Relaxed structures: Rb2NaMnF6

In Rb2NaMnF6, one Mn atom in 4 was replaced by Co, Ni or Zn. All runs used one cell of 40 atoms, in which the atoms and the lattice relaxed.

Rb2NaMnF6 (I4/mmm), spin-polarized, relaxed in r2SCAN:
{"group": "I4/mmm", "cell": {"a": 5.873, "c": 8.706}, "sites": [["F", "4e", 0, 0, 0.2586], ["F", "8h", 0.2249, 0.2249, 0.5], ["Mn", "2b", 0, 0, 0.5], ["Na", "2a", 0, 0, 0], ["Rb", "4d", 0, 0.5, 0.25]]}

Rb2NaMnF6 (I4/mmm), spin-polarized, relaxed in PBEsol:
{"group": "I4/mmm", "cell": {"a": 5.873, "c": 8.738}, "sites": [["F", "4e", 0, 0, 0.2584], ["F", "8h", 0.224, 0.224, 0.5], ["Mn", "2b", 0, 0, 0.5], ["Na", "2a", 0, 0, 0], ["Rb", "4d", 0, 0.5, 0.25]]}

Rb2NaMnF6 (I4/mmm), spin-polarized, relaxed in r2SCAN+rVV10:
{"group": "I4/mmm", "cell": {"a": 5.829, "c": 8.643}, "sites": [["F", "4e", 0, 0, 0.258], ["F", "8h", 0.2262, 0.2262, 0.5], ["Mn", "2b", 0, 0, 0.5], ["Na", "2a", 0, 0, 0], ["Rb", "4d", 0, 0.5, 0.25]]}

Co substituting for Mn in Rb2NaMnF6 (I4/mmm), 1 in 4, spin-polarized, relaxed in r2SCAN:
{"group": "I4/mmm", "cell": {"a": 8.336, "c": 17.189}, "sites": [["Co", "2b", 0, 0, 0.5], ["F", "4e", 0, 0, 0.1193], ["F", "4e", 0, 0, 0.3819], ["F", "8g", 0, 0.5, 0.1316], ["F", "8i", 0, 0.2234, 0], ["F", "8j", 0, 0.2324, 0.5], ["F", "16n", 0, 0.2763, 0.2499], ["Mn", "2a", 0, 0, 0], ["Mn", "4d", 0, 0.5, 0.25], ["Na", "4c", 0, 0.5, 0], ["Na", "4e", 0, 0, 0.2502], ["Rb", "16m", 0.2468, 0.2468, 0.3776]]}

Co substituting for Mn in Rb2NaMnF6 (I4/mmm), 1 in 4, spin-polarized, relaxed in PBEsol:
{"group": "I4/mmm", "cell": {"a": 8.344, "c": 17.213}, "sites": [["Co", "2b", 0, 0, 0.5], ["F", "4e", 0, 0, 0.1186], ["F", "4e", 0, 0, 0.3813], ["F", "8g", 0, 0.5, 0.1321], ["F", "8i", 0, 0.2225, 0], ["F", "8j", 0, 0.233, 0.5], ["F", "16n", 0, 0.2772, 0.2498], ["Mn", "2a", 0, 0, 0], ["Mn", "4d", 0, 0.5, 0.25], ["Na", "4c", 0, 0.5, 0], ["Na", "4e", 0, 0, 0.2495], ["Rb", "16m", 0.2456, 0.2456, 0.3781]]}

Co substituting for Mn in Rb2NaMnF6 (I4/mmm), 1 in 4, spin-polarized, relaxed in r2SCAN+rVV10:
{"group": "I4/mmm", "cell": {"a": 8.274, "c": 17.062}, "sites": [["Co", "2b", 0, 0, 0.5], ["F", "4e", 0, 0, 0.1198], ["F", "4e", 0, 0, 0.3814], ["F", "8g", 0, 0.5, 0.1312], ["F", "8i", 0, 0.2247, 0], ["F", "8j", 0, 0.2335, 0.5], ["F", "16n", 0, 0.275, 0.2498], ["Mn", "2a", 0, 0, 0], ["Mn", "4d", 0, 0.5, 0.25], ["Na", "4c", 0, 0.5, 0], ["Na", "4e", 0, 0, 0.2503], ["Rb", "16m", 0.247, 0.247, 0.3775]]}

Ni substituting for Mn in Rb2NaMnF6 (I4/mmm), 1 in 4, spin-polarized, relaxed in r2SCAN:
{"group": "I4/mmm", "cell": {"a": 8.363, "c": 17.038}, "sites": [["F", "4e", 0, 0, 0.1174], ["F", "4e", 0, 0, 0.3798], ["F", "8g", 0, 0.5, 0.1344], ["F", "8i", 0, 0.222, 0], ["F", "8j", 0, 0.2386, 0.5], ["F", "16n", 0, 0.2781, 0.2494], ["Mn", "2a", 0, 0, 0], ["Mn", "4d", 0, 0.5, 0.25], ["Na", "4c", 0, 0.5, 0], ["Na", "4e", 0, 0, 0.2489], ["Ni", "2b", 0, 0, 0.5], ["Rb", "16m", 0.2421, 0.2421, 0.3801]]}

Ni substituting for Mn in Rb2NaMnF6 (I4/mmm), 1 in 4, spin-polarized, relaxed in PBEsol:
{"group": "I4/mmm", "cell": {"a": 8.368, "c": 17.066}, "sites": [["F", "4e", 0, 0, 0.1169], ["F", "4e", 0, 0, 0.3805], ["F", "8g", 0, 0.5, 0.1342], ["F", "8i", 0, 0.2214, 0], ["F", "8j", 0, 0.2372, 0.5], ["F", "16n", 0, 0.2785, 0.2495], ["Mn", "2a", 0, 0, 0], ["Mn", "4d", 0, 0.5, 0.25], ["Na", "4c", 0, 0.5, 0], ["Na", "4e", 0, 0, 0.2487], ["Ni", "2b", 0, 0, 0.5], ["Rb", "16m", 0.2414, 0.2414, 0.3805]]}

Ni substituting for Mn in Rb2NaMnF6 (I4/mmm), 1 in 4, spin-polarized, relaxed in r2SCAN+rVV10:
{"group": "I4/mmm", "cell": {"a": 8.299, "c": 16.918}, "sites": [["F", "4e", 0, 0, 0.1183], ["F", "4e", 0, 0, 0.3796], ["F", "8g", 0, 0.5, 0.1341], ["F", "8i", 0, 0.2236, 0], ["F", "8j", 0, 0.2392, 0.5], ["F", "16n", 0, 0.2768, 0.2493], ["Mn", "2a", 0, 0, 0], ["Mn", "4d", 0, 0.5, 0.25], ["Na", "4c", 0, 0.5, 0], ["Na", "4e", 0, 0, 0.2492], ["Ni", "2b", 0, 0, 0.5], ["Rb", "16m", 0.2428, 0.2428, 0.3799]]}

Zn substituting for Mn in Rb2NaMnF6 (I4/mmm), 1 in 4, spin-polarized, relaxed in r2SCAN:
{"group": "I4/mmm", "cell": {"a": 8.378, "c": 17.066}, "sites": [["F", "4e", 0, 0, 0.1177], ["F", "4e", 0, 0, 0.3777], ["F", "8g", 0, 0.5, 0.1353], ["F", "8i", 0, 0.2219, 0], ["F", "8j", 0, 0.2411, 0.5], ["F", "16n", 0, 0.2788, 0.2493], ["Mn", "2a", 0, 0, 0], ["Mn", "4d", 0, 0.5, 0.25], ["Na", "4c", 0, 0.5, 0], ["Na", "4e", 0, 0, 0.2482], ["Rb", "16m", 0.2423, 0.2423, 0.3801], ["Zn", "2b", 0, 0, 0.5]]}

Zn substituting for Mn in Rb2NaMnF6 (I4/mmm), 1 in 4, spin-polarized, relaxed in PBEsol:
{"group": "I4/mmm", "cell": {"a": 8.391, "c": 17.095}, "sites": [["F", "4e", 0, 0, 0.1168], ["F", "4e", 0, 0, 0.3776], ["F", "8g", 0, 0.5, 0.1352], ["F", "8i", 0, 0.2208, 0], ["F", "8j", 0, 0.2408, 0.5], ["F", "16n", 0, 0.2793, 0.2493], ["Mn", "2a", 0, 0, 0], ["Mn", "4d", 0, 0.5, 0.25], ["Na", "4c", 0, 0.5, 0], ["Na", "4e", 0, 0, 0.2478], ["Rb", "16m", 0.2413, 0.2413, 0.3805], ["Zn", "2b", 0, 0, 0.5]]}

Zn substituting for Mn in Rb2NaMnF6 (I4/mmm), 1 in 4, spin-polarized, relaxed in r2SCAN+rVV10:
{"group": "I4/mmm", "cell": {"a": 8.314, "c": 16.952}, "sites": [["F", "4e", 0, 0, 0.1189], ["F", "4e", 0, 0, 0.3775], ["F", "8g", 0, 0.5, 0.1352], ["F", "8i", 0, 0.2236, 0], ["F", "8j", 0, 0.2418, 0.5], ["F", "16n", 0, 0.2776, 0.2493], ["Mn", "2a", 0, 0, 0], ["Mn", "4d", 0, 0.5, 0.25], ["Na", "4c", 0, 0.5, 0], ["Na", "4e", 0, 0, 0.2486], ["Rb", "16m", 0.243, 0.243, 0.3801], ["Zn", "2b", 0, 0, 0.5]]}
